Relaxed structures: Ba2CuO3

In Ba2CuO3, one Cu atom in 5 was replaced by Al, Sb or Bi. All runs used one cell of 30 atoms, in which the atoms and the lattice relaxed.

Ba2CuO3 (Immm), relaxed in r2SCAN+D4:
{"group": "Immm", "cell": {"a": 3.787, "b": 4.107, "c": 13.023}, "sites": [["Ba", "4i", 0, 0, 0.3545], ["Cu", "2a", 0, 0, 0], ["O", "2d", 0, 0.5, 0], ["O", "4i", 0, 0, 0.1469]]}

Ba2CuO3 (Immm), relaxed in HISS:
{"group": "Immm", "cell": {"a": 3.767, "b": 4.112, "c": 13.026}, "sites": [["Ba", "4i", 0, 0, 0.3545], ["Cu", "2a", 0, 0, 0], ["O", "2d", 0, 0.5, 0], ["O", "4i", 0, 0, 0.1463]]}

Al substituting for Cu in Ba2CuO3 (Immm), 1 in 5, relaxed in r2SCAN:
{"group": "C2/m", "cell": {"a": 12.042, "b": 12.943, "c": 8.636, "beta": 129.63}, "sites": [["Al", "2a", 0, 0, 0], ["Ba", "4g", 0, 0.3546, 0], ["Ba", "8j", 0.105, 0.1461, 0.4059], ["Ba", "8j", 0.1973, 0.3541, 0.7962], ["Cu", "4i", 0.0882, 0.5, 0.3821], ["Cu", "4i", 0.1931, 0, 0.7938], ["O", "2c", 0, 0, 0.5], ["O", "4g", 0, 0.1451, 0], ["O", "4i", 0.1226, 0.5, 0.932], ["O", "4i", 0.1671, 0, 0.2509], ["O", "8j", 0.0978, 0.355, 0.3957], ["O", "8j", 0.1929, 0.148, 0.7938]]}

Al substituting for Cu in Ba2CuO3 (Immm), 1 in 5, relaxed in PBEsol:
{"group": "C2/m", "cell": {"a": 11.923, "b": 12.825, "c": 8.549, "beta": 129.65}, "sites": [["Al", "2a", 0, 0, 0], ["Ba", "4g", 0, 0.3546, 0], ["Ba", "8j", 0.105, 0.1462, 0.4063], ["Ba", "8j", 0.1971, 0.3537, 0.7961], ["Cu", "4i", 0.0889, 0.5, 0.3834], ["Cu", "4i", 0.1934, 0, 0.7952], ["O", "2c", 0, 0, 0.5], ["O", "4g", 0, 0.1462, 0], ["O", "4i", 0.1199, 0.5, 0.9275], ["O", "4i", 0.1699, 0, 0.255], ["O", "8j", 0.0982, 0.354, 0.3962], ["O", "8j", 0.1935, 0.1487, 0.7954]]}

Al substituting for Cu in Ba2CuO3 (Immm), 1 in 5, relaxed in r2SCAN+D4:
{"group": "C2/m", "cell": {"a": 11.996, "b": 12.922, "c": 8.603, "beta": 129.6}, "sites": [["Al", "2a", 0, 0, 0], ["Ba", "4g", 0, 0.3544, 0], ["Ba", "8j", 0.105, 0.1462, 0.4059], ["Ba", "8j", 0.1972, 0.3539, 0.7962], ["Cu", "4i", 0.0887, 0.5, 0.3827], ["Cu", "4i", 0.1932, 0, 0.794], ["O", "2c", 0, 0, 0.5], ["O", "4g", 0, 0.1451, 0], ["O", "4i", 0.1221, 0.5, 0.9313], ["O", "4i", 0.1677, 0, 0.2516], ["O", "8j", 0.098, 0.3548, 0.396], ["O", "8j", 0.193, 0.1481, 0.7942]]}

Al substituting for Cu in Ba2CuO3 (Immm), 1 in 5, relaxed in HSE06:
{"group": "C2/m", "cell": {"a": 12.018, "b": 12.861, "c": 8.638, "beta": 128.97}, "sites": [["Al", "2a", 0, 0, 0], ["Ba", "4g", 0, 0.3563, 0], ["Ba", "8j", 0.1051, 0.1473, 0.4038], ["Ba", "8j", 0.196, 0.355, 0.7965], ["Cu", "4i", 0.0952, 0.5, 0.3921], ["Cu", "4i", 0.1875, 0, 0.7841], ["O", "2c", 0, 0, 0.5], ["O", "4g", 0, 0.1464, 0], ["O", "4i", 0.137, 0.5, 0.954], ["O", "4i", 0.1654, 0, 0.2454], ["O", "8j", 0.0975, 0.3543, 0.395], ["O", "8j", 0.1878, 0.1485, 0.7857]]}

Al substituting for Cu in Ba2CuO3 (Immm), 1 in 5, relaxed in HISS:
{"group": "C2/m", "cell": {"a": 11.963, "b": 12.844, "c": 8.6, "beta": 128.88}, "sites": [["Al", "2a", 0, 0, 0], ["Ba", "4g", 0, 0.3565, 0], ["Ba", "8j", 0.1056, 0.1478, 0.4035], ["Ba", "8j", 0.1956, 0.3549, 0.7965], ["Cu", "4i", 0.0967, 0.5, 0.3941], ["Cu", "4i", 0.1859, 0, 0.7814], ["O", "2c", 0, 0, 0.5], ["O", "4g", 0, 0.1461, 0], ["O", "4i", 0.1403, 0.5, 0.9591], ["O", "4i", 0.1649, 0, 0.2438], ["O", "8j", 0.0976, 0.3545, 0.3952], ["O", "8j", 0.1868, 0.1476, 0.7842]]}

Sb substituting for Cu in Ba2CuO3 (Immm), 1 in 5, relaxed in r2SCAN:
30
Lattice="-7.6289 4.2433 0 -5.7226 -2.1232 -6.5287 -5.7226 -2.1232 6.5287" pbc="T T T"
Ba -11.432 -0.107 -4.576
Ba -7.674 0.063 -4.613
O -5.817 -2.121 -4.491
Ba -9.478 -2.032 -1.909
O -15.283 -0.044 -1.93
O -11.411 0.003 -1.881
O -7.62 -0.013 -1.881
O -3.827 0.07 -1.932
Ba -9.614 2.135 -1.904
Ba -13.369 2.096 -1.846
O -11.636 -2.354 0.011
O -7.651 -2.286 0.011
Cu -7.635 -0.089 0.011
Sb -18.639 -0.01 0.011
Cu -15.35 -0.04 0.011
Cu -11.415 0.089 0.011
Cu -3.834 0.066 0.011
O -3.862 2.082 0.011
O -7.841 2.341 0.011
O -11.466 2.368 0.011
Ba -9.478 -2.032 1.932
O -11.411 0.003 1.903
O -7.62 -0.013 1.903
Ba -13.369 2.096 1.868
Ba -9.614 2.135 1.926
O -15.283 -0.044 1.952
O -3.827 0.07 1.954
O -5.817 -2.121 4.513
Ba -11.432 -0.107 4.598
Ba -7.674 0.063 4.635

Sb substituting for Cu in Ba2CuO3 (Immm), 1 in 5, relaxed in PBEsol:
30
Lattice="-7.5464 4.1949 0 -5.6609 -2.0994 -6.4697 -5.6609 -2.0994 6.4697" pbc="T T T"
Ba -7.588 0.065 -4.576
Ba -11.3 -0.109 -4.534
O -5.783 -2.095 -4.443
Ba -9.371 -2.006 -1.898
O -15.13 -0.034 -1.924
O -11.292 0.002 -1.88
O -7.54 -0.008 -1.884
O -3.788 0.054 -1.919
Ba -9.505 2.105 -1.889
Ba -13.228 2.072 -1.83
O -11.469 -2.264 0.011
O -7.572 -2.217 0.011
Cu -7.558 -0.065 0.011
Sb -18.434 -0.009 0.011
Cu -15.205 -0.032 0.011
Cu -3.793 0.047 0.011
Cu -11.294 0.079 0.011
O -3.815 2.06 0.011
O -7.717 2.249 0.011
O -11.337 2.29 0.011
Ba -9.371 -2.006 1.92
O -15.13 -0.034 1.946
O -11.292 0.002 1.902
O -7.54 -0.008 1.906
O -3.788 0.054 1.941
Ba -13.228 2.072 1.852
Ba -9.505 2.105 1.911
O -5.783 -2.095 4.465
Ba -11.3 -0.109 4.556
Ba -7.588 0.065 4.598

Sb substituting for Cu in Ba2CuO3 (Immm), 1 in 5, relaxed in r2SCAN+D4:
30
Lattice="-7.5972 4.2286 0 -5.6989 -2.1161 -6.5187 -5.6989 -2.1161 6.5187" pbc="T T T"
Ba -11.385 -0.107 -4.567
Ba -7.641 0.063 -4.605
O -5.797 -2.113 -4.486
Ba -9.438 -2.025 -1.91
O -15.221 -0.042 -1.93
O -11.366 0.002 -1.881
O -7.59 -0.01 -1.883
O -3.811 0.066 -1.929
Ba -9.573 2.125 -1.903
Ba -13.314 2.088 -1.845
O -11.578 -2.335 0.011
O -7.619 -2.268 0.011
Cu -7.604 -0.084 0.011
Sb -18.559 -0.01 0.011
Cu -15.289 -0.038 0.011
Cu -11.37 0.083 0.011
Cu -3.818 0.063 0.011
O -3.845 2.074 0.011
O -7.801 2.322 0.011
O -11.418 2.353 0.011
Ba -9.438 -2.025 1.932
O -11.366 0.002 1.904
O -7.59 -0.01 1.905
Ba -13.314 2.088 1.868
Ba -9.573 2.125 1.925
O -15.221 -0.042 1.952
O -3.811 0.066 1.951
O -5.797 -2.113 4.508
Ba -11.385 -0.107 4.589
Ba -7.641 0.063 4.627

Sb substituting for Cu in Ba2CuO3 (Immm), 1 in 5, relaxed in HSE06:
30
Lattice="-7.6183 4.2909 0 -5.7164 -2.1503 -6.492 -5.7164 -2.1503 6.492" pbc="T T T"
Ba -7.656 0.049 -4.559
Ba -11.441 -0.099 -4.531
O -5.742 -2.152 -4.424
Ba -9.46 -2.058 -1.881
O -15.255 -0.109 -1.918
O -11.372 -0.011 -1.875
O -7.59 -0.029 -1.869
O -3.803 0.14 -1.93
Ba -9.643 2.167 -1.892
Ba -13.359 2.122 -1.816
O -11.692 -2.484 0.011
O -7.644 -2.507 0.011
Cu -15.326 -0.119 0.011
Sb -18.613 -0.026 0.011
Cu -11.376 0.024 0.011
Cu -7.603 -0.041 0.011
Cu -3.83 0.143 0.011
O -3.867 2.14 0.011
O -11.477 2.547 0.011
O -7.96 2.477 0.011
Ba -13.359 2.122 1.838
Ba -9.46 -2.058 1.903
O -15.255 -0.109 1.94
O -11.372 -0.011 1.897
O -7.59 -0.029 1.891
Ba -9.643 2.167 1.914
O -3.803 0.14 1.953
O -5.742 -2.152 4.446
Ba -11.441 -0.099 4.553
Ba -7.656 0.049 4.581

Bi substituting for Cu in Ba2CuO3 (Immm), 1 in 5, relaxed in r2SCAN:
30
Lattice="-7.5517 4.3131 0 -5.6711 -2.1699 -6.5353 -5.6711 -2.1699 6.5353" pbc="T T T"
Ba -7.574 0.056 -4.677
Ba -11.287 -0.192 -4.568
O -5.882 -2.219 -4.463
O -7.561 0.031 -1.987
Ba -9.34 -2.016 -1.944
O -15.185 -0.027 -1.891
O -11.311 -0.014 -1.893
O -3.808 -0.004 -1.933
Ba -9.505 2.139 -1.936
Ba -13.236 2.109 -1.848
O -11.355 -2.324 -0.001
O -7.588 -1.926 -0.001
Bi -18.393 -0.085 -0.001
Cu -15.239 -0.011 -0.001
Cu -11.3 0.024 -0.001
Cu -7.584 0.028 -0.001
Cu -3.786 -0.014 -0.001
O -3.809 1.883 -0.001
O -7.623 2.044 -0.001
O -11.32 2.409 -0.001
Ba -13.236 2.109 1.847
Ba -9.34 -2.016 1.943
O -15.185 -0.027 1.89
O -11.311 -0.014 1.892
O -3.808 -0.004 1.932
Ba -9.505 2.139 1.935
O -7.561 0.031 1.986
O -5.882 -2.219 4.461
Ba -11.287 -0.192 4.567
Ba -7.574 0.056 4.676

Bi substituting for Cu in Ba2CuO3 (Immm), 1 in 5, relaxed in PBEsol:
30
Lattice="-7.5145 4.1956 0 -5.6377 -2.1011 -6.5274 -5.6377 -2.1011 6.5274" pbc="T T T"
Ba -11.231 -0.15 -4.57
Ba -7.545 0.059 -4.644
O -5.784 -2.104 -4.386
Ba -9.309 -1.988 -1.958
O -15.1 -0.026 -1.912
O -11.228 0.004 -1.915
O -7.502 -0.004 -1.944
O -3.763 0.015 -1.928
Ba -9.449 2.095 -1.933
Ba -13.164 2.062 -1.83
O -11.368 -2.11 -0.001
O -7.582 -2.046 -0.001
Bi -18.35 -0.026 -0.001
Cu -15.169 -0.014 -0.001
Cu -11.223 0.041 -0.001
Cu -7.543 -0.023 -0.001
Cu -3.749 0.005 -0.001
O -7.63 2.023 -0.001
O -3.792 1.975 -0.001
O -11.237 2.242 -0.001
Ba -13.164 2.062 1.829
O -15.1 -0.026 1.911
O -11.228 0.004 1.914
O -7.502 -0.004 1.943
O -3.763 0.015 1.927
Ba -9.449 2.095 1.932
Ba -9.309 -1.988 1.957
O -5.784 -2.104 4.385
Ba -11.231 -0.15 4.569
Ba -7.545 0.059 4.642

Bi substituting for Cu in Ba2CuO3 (Immm), 1 in 5, relaxed in r2SCAN+D4:
30
Lattice="-7.526 4.2841 0 -5.6499 -2.1519 -6.5392 -5.6499 -2.1519 6.5392" pbc="T T T"
Ba -7.55 0.058 -4.675
Ba -11.248 -0.18 -4.569
O -5.84 -2.191 -4.457
Ba -9.313 -2.007 -1.952
O -7.53 0.026 -1.978
O -15.128 -0.025 -1.896
O -11.269 -0.008 -1.899
O -3.789 -0.001 -1.934
Ba -9.471 2.128 -1.938
Ba -13.189 2.097 -1.848
O -11.331 -2.281 -0.001
O -7.57 -1.944 -0.001
Bi -18.327 -0.071 -0.001
Cu -15.183 -0.011 -0.001
Cu -11.259 0.03 -0.001
Cu -7.558 0.019 -0.001
Cu -3.771 -0.008 -0.001
O -3.799 1.896 -0.001
O -7.607 2.043 -0.001
O -11.277 2.375 -0.001
Ba -13.189 2.097 1.847
O -15.128 -0.025 1.895
O -11.269 -0.008 1.898
O -3.789 -0.001 1.933
Ba -9.471 2.128 1.937
Ba -9.313 -2.007 1.951
O -7.53 0.026 1.977
O -5.84 -2.191 4.455
Ba -11.248 -0.18 4.567
Ba -7.55 0.058 4.674

Bi substituting for Cu in Ba2CuO3 (Immm), 1 in 5, relaxed in HSE06:
30
Lattice="-7.5231 4.4113 0 -5.6758 -2.265 -6.4227 -5.6758 -2.265 6.4227" pbc="T T T"
Ba -7.521 0.059 -4.638
O -6.075 -2.345 -4.504
Ba -11.27 -0.297 -4.501
O -7.581 0.034 -2.074
Ba -9.26 -2.05 -1.901
O -15.176 -0.079 -1.875
O -11.32 -0.07 -1.882
O -3.892 -0.067 -1.885
Ba -13.2 2.106 -1.851
Ba -9.481 2.13 -1.906
O -11.144 -2.524 -0.001
O -7.487 -1.85 -0.001
Bi -18.358 -0.194 -0.001
Cu -15.196 -0.069 -0.001
Cu -3.819 -0.07 -0.001
Cu -11.308 -0.046 -0.001
Cu -7.547 0.053 -0.001
O -3.776 1.763 -0.001
O -7.542 2 -0.001
O -11.337 2.515 -0.001
Ba -9.26 -2.05 1.9
O -15.176 -0.079 1.873
O -11.32 -0.07 1.881
O -3.892 -0.067 1.884
Ba -13.2 2.106 1.85
Ba -9.481 2.13 1.905
O -7.581 0.034 2.073
O -6.075 -2.345 4.503
Ba -11.27 -0.297 4.5
Ba -7.521 0.059 4.637

Bi substituting for Cu in Ba2CuO3 (Immm), 1 in 5, relaxed in HISS:
30
Lattice="-7.4836 4.3893 0 -5.6488 -2.2585 -6.4124 -5.6488 -2.2585 6.4124" pbc="T T T"
Ba -7.489 0.058 -4.635
O -6.049 -2.343 -4.528
Ba -11.219 -0.295 -4.49
O -7.537 0.029 -2.064
Ba -9.219 -2.046 -1.903
O -15.087 -0.079 -1.872
O -11.265 -0.077 -1.878
O -3.867 -0.069 -1.869
Ba -13.143 2.088 -1.855
Ba -9.44 2.113 -1.899
O -11.088 -2.535 -0.001
O -7.457 -1.837 -0.001
Bi -18.251 -0.203 -0.001
Cu -15.098 -0.066 -0.001
Cu -11.255 -0.058 -0.001
Cu -3.804 -0.072 -0.001
Cu -7.506 0.053 -0.001
O -3.763 1.741 -0.001
O -7.503 1.987 -0.001
O -11.293 2.512 -0.001
Ba -9.219 -2.046 1.902
O -15.087 -0.079 1.871
O -11.265 -0.077 1.877
O -3.867 -0.069 1.868
Ba -13.143 2.088 1.854
Ba -9.44 2.113 1.898
O -7.537 0.029 2.063
O -6.049 -2.343 4.527
Ba -11.219 -0.295 4.489
Ba -7.489 0.058 4.634
